Tetragonal YBiSe2 from first principles

YBiSe2 was built from BiSe (Fm-3m) by replacing 50% of the Bi by Y in an ordered pattern.

Method
Structure relaxed by PBEsol in the program VASP. Also run on that structure: r2SCAN+rVV10 (VASP). Relaxed separately: the machine-learned potential SevenNet-0.

Computing times, on virtual CPUs of a shared server
Method | k-points | One run
PBEsol (VASP) | 10×10×7 | 93 s on 1 CPU
r2SCAN+rVV10 (VASP) | 10×10×7 | 3 min on 2 CPUs
SevenNet-0 | n/a | under 1 s on 1 CPU
One run is the wall time to compute the 4-atom cell from scratch, at fixed geometry with those k-points, plus any analysis of its bands, orbitals and charges, which differs between methods.

A machine-learned potential finds that this structure, once disturbed, distorts and gains at least 10 meV per atom. The density of states is a broadened average over interpolated bands, and can be 20% or more from the value at the Fermi level itself. The Fermi velocity is from interpolated bands, which at times puts it 10 to 20% too low.

Structure
data_YBiSe2
_symmetry_space_group_name_H-M 'P4/mmm'
_symmetry_Int_Tables_number 123
_cell_length_a 4.172
_cell_length_b 4.172
_cell_length_c 5.982
_cell_angle_alpha 90
_cell_angle_beta 90
_cell_angle_gamma 90
loop_
_atom_site_label
_atom_site_fract_x
_atom_site_fract_y
_atom_site_fract_z
Se1 0 0 0.5
Se2 0.5 0.5 0
Y1 0 0 0
Bi1 0.5 0.5 0.5

Stability
At 0 K, SevenNet-0 finds it unstable, with imaginary vibration at the zone centre (down to 49i cm⁻¹).

Properties
Formation energy (eV/atom): PBEsol gives −0.907, SevenNet-0 gives −0.903
Volume per atom (Å³): PBEsol gives 26.03, SevenNet-0 gives 27.06
Density of states at E_F (states/eV per atom): PBEsol gives 0.62, r2SCAN+rVV10 gives 0.56
Mean Fermi velocity (10⁵ m/s): PBEsol gives 7.3, r2SCAN+rVV10 gives 8.1

It has no band gap in PBEsol, and the states at the Fermi level are mainly Y d and Bi p. With 13×13×9 k-points in place of 10×10×7, PBEsol gives a mean Fermi velocity of 8.1 × 10⁵ m/s.